Relaxed structures: C36H32O4

Hydrostatic pressure was applied to C36H32O4. The atoms and the lattice relaxed at each pressure.

C36H32O4 (P-1), at 1 GPa, relaxed in r2SCAN+D3(BJ):
{"group": "P-1", "cell": {"a": 8.078, "b": 8.779, "c": 9.827, "alpha": 84.49, "beta": 70.91, "gamma": 68.55}, "sites": [["C", "2i", 0.0031, 0.8396, 0.6073], ["C", "2i", 0.0133, 0.6813, 0.5897], ["C", "2i", 0.0958, 0.5539, 0.3384], ["C", "2i", 0.1113, 0.3427, 0.6325], ["C", "2i", 0.1198, 0.3768, 0.3142], ["C", "2i", 0.1411, 0.0573, 0.2834], ["C", "2i", 0.1657, 0.5674, 0.4706], ["C", "2i", 0.1755, 0.1938, 0.6966], ["C", "2i", 0.189, 0.8097, 0.9189], ["C", "2i", 0.2119, 0.6122, 0.2016], ["C", "2i", 0.2356, 0.5234, 0.8506], ["C", "2i", 0.2403, 0.4042, 0.5354], ["C", "2i", 0.2625, 0.629, 0.9471], ["C", "2i", 0.2649, 0.273, 0.2055], ["C", "2i", 0.2758, 0.1135, 0.1902], ["C", "2i", 0.3661, 0.1098, 0.6683], ["C", "2i", 0.4312, 0.3177, 0.5056], ["C", "2i", 0.494, 0.1718, 0.5733], ["H", "2i", 0.0392, 0.8509, 0.9344], ["H", "2i", 0.078, 0.1433, 0.7715], ["H", "2i", 0.0873, 0.5574, 0.8639], ["H", "2i", 0.1078, 0.8832, 0.5337], ["H", "2i", 0.1509, 0.9329, 0.2717], ["H", "2i", 0.2145, 0.8816, 0.9892], ["H", "2i", 0.2588, 0.831, 0.8073], ["H", "2i", 0.2779, 0.6161, 0.4243], ["H", "2i", 0.2925, 0.3945, 0.8742], ["H", "2i", 0.3085, 0.5387, 0.7387], ["H", "2i", 0.358, 0.8957, 0.448], ["H", "2i", 0.3701, 0.3151, 0.1303], ["H", "2i", 0.3898, 0.0329, 0.1059], ["H", "2i", 0.4086, 0.589, 0.9427], ["H", "2i", 0.4162, 0.9951, 0.7195], ["H", "2i", 0.4699, 0.6332, 0.5695], ["O", "2i", 0.1573, 0.5976, 0.0919], ["O", "2i", 0.3363, 0.6622, 0.1927]]}

C36H32O4 (P-1), at 2 GPa, relaxed in r2SCAN+D3(BJ):
{"group": "P-1", "cell": {"a": 7.953, "b": 8.633, "c": 9.719, "alpha": 84.5, "beta": 70.87, "gamma": 68.38}, "sites": [["C", "2i", 0.0071, 0.8423, 0.6093], ["C", "2i", 0.0154, 0.6824, 0.5909], ["C", "2i", 0.0976, 0.5546, 0.3371], ["C", "2i", 0.1126, 0.3387, 0.6336], ["C", "2i", 0.1207, 0.3752, 0.3118], ["C", "2i", 0.1378, 0.0526, 0.2794], ["C", "2i", 0.1694, 0.5662, 0.4701], ["C", "2i", 0.1768, 0.1887, 0.7007], ["C", "2i", 0.1915, 0.8127, 0.9131], ["C", "2i", 0.2154, 0.6133, 0.1991], ["C", "2i", 0.2366, 0.5211, 0.8469], ["C", "2i", 0.2445, 0.3996, 0.5349], ["C", "2i", 0.2655, 0.6292, 0.9423], ["C", "2i", 0.2664, 0.2696, 0.2006], ["C", "2i", 0.2753, 0.1083, 0.1847], ["C", "2i", 0.3703, 0.1032, 0.6735], ["C", "2i", 0.4384, 0.3108, 0.5054], ["C", "2i", 0.499, 0.8359, 0.4238], ["H", "2i", 0.0385, 0.8558, 0.9319], ["H", "2i", 0.0775, 0.1388, 0.7775], ["H", "2i", 0.0856, 0.5572, 0.8611], ["H", "2i", 0.1138, 0.8859, 0.535], ["H", "2i", 0.1467, 0.9267, 0.2675], ["H", "2i", 0.2212, 0.8857, 0.9815], ["H", "2i", 0.2594, 0.8328, 0.7992], ["H", "2i", 0.2841, 0.6147, 0.4232], ["H", "2i", 0.293, 0.3904, 0.8726], ["H", "2i", 0.311, 0.5342, 0.7334], ["H", "2i", 0.3491, 0.9056, 0.4444], ["H", "2i", 0.3734, 0.3117, 0.124], ["H", "2i", 0.3898, 0.0255, 0.099], ["H", "2i", 0.4141, 0.5877, 0.9374], ["H", "2i", 0.4209, 0.988, 0.7271], ["H", "2i", 0.4604, 0.6408, 0.5714], ["O", "2i", 0.1588, 0.5989, 0.089], ["O", "2i", 0.3424, 0.6634, 0.1895]]}

C36H32O4 (P-1), at 3 GPa, relaxed in rVV10:
{"group": "P-1", "cell": {"a": 7.883, "b": 8.567, "c": 9.684, "alpha": 84.63, "beta": 70.48, "gamma": 68.27}, "sites": [["C", "2i", 0.0089, 0.8452, 0.611], ["C", "2i", 0.0168, 0.6835, 0.5921], ["C", "2i", 0.0995, 0.5553, 0.3354], ["C", "2i", 0.1143, 0.3353, 0.6336], ["C", "2i", 0.1218, 0.3741, 0.3086], ["C", "2i", 0.1376, 0.0479, 0.2752], ["C", "2i", 0.1735, 0.5653, 0.469], ["C", "2i", 0.1786, 0.1849, 0.7031], ["C", "2i", 0.1906, 0.8172, 0.907], ["C", "2i", 0.2189, 0.6147, 0.196], ["C", "2i", 0.239, 0.5196, 0.8417], ["C", "2i", 0.2492, 0.3954, 0.5326], ["C", "2i", 0.2681, 0.6315, 0.9357], ["C", "2i", 0.2688, 0.2669, 0.1943], ["C", "2i", 0.277, 0.1037, 0.1778], ["C", "2i", 0.3754, 0.099, 0.6764], ["C", "2i", 0.4466, 0.3051, 0.5023], ["C", "2i", 0.491, 0.8415, 0.4239], ["H", "2i", 0.0342, 0.8607, 0.9296], ["H", "2i", 0.077, 0.1355, 0.7817], ["H", "2i", 0.085, 0.5549, 0.8586], ["H", "2i", 0.1172, 0.8892, 0.5353], ["H", "2i", 0.1462, 0.9205, 0.2634], ["H", "2i", 0.2227, 0.8918, 0.9743], ["H", "2i", 0.2567, 0.8377, 0.7911], ["H", "2i", 0.2908, 0.6137, 0.4216], ["H", "2i", 0.298, 0.3875, 0.8684], ["H", "2i", 0.3136, 0.5312, 0.7261], ["H", "2i", 0.3387, 0.9126, 0.4442], ["H", "2i", 0.3774, 0.3089, 0.1154], ["H", "2i", 0.3925, 0.0191, 0.0902], ["H", "2i", 0.4195, 0.5909, 0.929], ["H", "2i", 0.4261, 0.984, 0.7325], ["H", "2i", 0.4494, 0.6477, 0.5766], ["O", "2i", 0.1598, 0.6006, 0.0853], ["O", "2i", 0.3483, 0.6664, 0.185]]}

C36H32O4 (P-1), at 3 GPa, relaxed in r2SCAN+D3(BJ):
{"group": "P-1", "cell": {"a": 7.863, "b": 8.537, "c": 9.634, "alpha": 84.53, "beta": 70.76, "gamma": 68.16}, "sites": [["C", "2i", 0.0106, 0.8436, 0.6102], ["C", "2i", 0.0171, 0.6828, 0.5917], ["C", "2i", 0.0992, 0.5546, 0.3358], ["C", "2i", 0.1136, 0.3359, 0.6347], ["C", "2i", 0.1213, 0.3738, 0.3096], ["C", "2i", 0.1348, 0.0495, 0.2769], ["C", "2i", 0.1724, 0.5645, 0.4694], ["C", "2i", 0.1774, 0.1855, 0.7044], ["C", "2i", 0.1916, 0.8147, 0.9097], ["C", "2i", 0.2179, 0.6138, 0.1969], ["C", "2i", 0.2386, 0.5192, 0.8431], ["C", "2i", 0.2479, 0.3955, 0.5342], ["C", "2i", 0.2675, 0.2665, 0.1964], ["C", "2i", 0.268, 0.6291, 0.9383], ["C", "2i", 0.2741, 0.1042, 0.1802], ["C", "2i", 0.3732, 0.0984, 0.6779], ["C", "2i", 0.4441, 0.3044, 0.5048], ["C", "2i", 0.4938, 0.8426, 0.4218], ["H", "2i", 0.036, 0.8587, 0.9317], ["H", "2i", 0.0762, 0.1368, 0.783], ["H", "2i", 0.0853, 0.5564, 0.8588], ["H", "2i", 0.1188, 0.8865, 0.5348], ["H", "2i", 0.1425, 0.9227, 0.2654], ["H", "2i", 0.2242, 0.8883, 0.977], ["H", "2i", 0.257, 0.835, 0.7942], ["H", "2i", 0.2893, 0.6124, 0.422], ["H", "2i", 0.296, 0.3872, 0.8695], ["H", "2i", 0.3133, 0.5315, 0.7283], ["H", "2i", 0.3424, 0.9144, 0.4418], ["H", "2i", 0.3758, 0.308, 0.1182], ["H", "2i", 0.3887, 0.0195, 0.0933], ["H", "2i", 0.4186, 0.5872, 0.9324], ["H", "2i", 0.4238, 0.9833, 0.7337], ["H", "2i", 0.4527, 0.6483, 0.5735], ["O", "2i", 0.1608, 0.5983, 0.0863], ["O", "2i", 0.3454, 0.6657, 0.1866]]}
